Relaxed structures: ZrO2

In ZrO2, every Zr atom was replaced by V, Ge, Sn or Hf. Each began in the structure of ZrO2, and the atoms and the lattice relaxed within its symmetry.

SnO2 (I41/amd), held on the lattice of ZrO2, relaxed in PBE (VASP):
{"group": "I4_1/amd", "origin": 2, "cell": {"a": 4.032, "c": 10.771}, "sites": [["O", "8e", 0, 0.25, 0.0737], ["Sn", "4a", 0, 0.25, 0.875]]}
